Crystal record: CrZr2NbN4 (C2/m)

This crystal was derived from CrTi2NbN4 (C2/m; itself made from TiN by substitution) by replacing Ti by Zr.

Structure relaxed by PBEsol in the program VASP. Also run on that structure: r2SCAN (Quantum ESPRESSO). Relaxed separately: the machine-learned potential MACE-MPA-0.

Computing times, on virtual CPUs of a shared Intel Xeon server
Method | k-points | One run
PBEsol (VASP) | 14×14×8 | not given
r2SCAN (Quantum ESPRESSO) | 14×14×8 | 47 min on 16 CPUs
OFR2 (VASP) | 14×14×8 | not given
MACE-MPA-0 | n/a | under 1 s on 1 CPU
PBEsol+DMFT (w2dynamics) | 12×12×6 | not given
One run is the wall time to compute the 8-atom cell from scratch, at fixed geometry with those k-points, plus any analysis of its bands, orbitals and charges, which differs between methods. DMFT's k-points and times are for primitive cells, which can have fewer atoms, and one run covers its bands and all the iterations of its loop.

The density of states is a broadened average over interpolated bands, and can be 20% or more from the value at the Fermi level itself. The spins were started parallel, and another order may lie lower.

The crystal is monoclinic (C2/m). Its primitive cell in JSON:
{"lattice_angstrom": [[5.068, -1.5633, -0.0272], [5.068, 1.5633, -0.0272], [-0.9495, 0.0, 5.3793]], "species": ["N", "N", "N", "N", "Zr", "Zr", "Cr", "Nb"], "fractional": [[0.1149, 0.1149, 0.3838], [0.6185, 0.6185, 0.8586], [0.3815, 0.3815, 0.1414], [0.8851, 0.8851, 0.6162], [0.2517, 0.2517, 0.7508], [0.7483, 0.7483, 0.2492], [0.5, 0.5, 0.5], [0.0, 0.0, 0.0]]}

Formation energy (eV/atom): PBEsol gives −1.376, MACE-MPA-0 gives −1.181
Spin moment per atom (μB): PBEsol gives 0.25, r2SCAN gives 0.32
Volume per atom (Å³): PBEsol gives 10.64, MACE-MPA-0 gives 11.06
Bulk modulus (GPa): MACE-MPA-0 gives 218
Density of states at E_F (states/eV per atom): PBEsol gives 0.48, r2SCAN gives 0.39

It has no band gap in PBEsol, and the states at the Fermi level are mainly Cr d, Nb d and Zr d. Dynamical mean-field theory (PBEsol+DMFT in w2dynamics; U = 5.7 eV and J = 0.7 eV on Cr d; U = 3.1 eV and J = 0.48 eV on Nb d; a static U of 6 eV on N p) describes the paramagnet at 600 K. Such results depend on U and J, and some true Mott insulators stay metals. The paramagnet is a bad metal, in which d electrons of Cr scatter too strongly to form quasiparticles, so it has no mass enhancement. It has unscreened d moments of up to 2.3 μB.

At 0 K, MACE-MPA-0 finds no imaginary vibration in a supercell of 64 atoms.